Relaxed structures: CoPd

Hydrostatic pressure was applied to CoPd. The atoms and the lattice relaxed at each pressure.

CoPd (R-3m), at 1.5 GPa, spin-polarized, relaxed in PBEsol (VASP):
{"group": "R-3m", "cell": {"a": 2.631, "c": 12.652}, "sites": [["Co", "3b", 0, 0, 0.5], ["Pd", "3a", 0, 0, 0]]}

CoPd (R-3m), at 4.5 GPa, spin-polarized, relaxed in PBEsol (VASP):
{"group": "R-3m", "cell": {"a": 2.62, "c": 12.596}, "sites": [["Co", "3b", 0, 0, 0.5], ["Pd", "3a", 0, 0, 0]]}
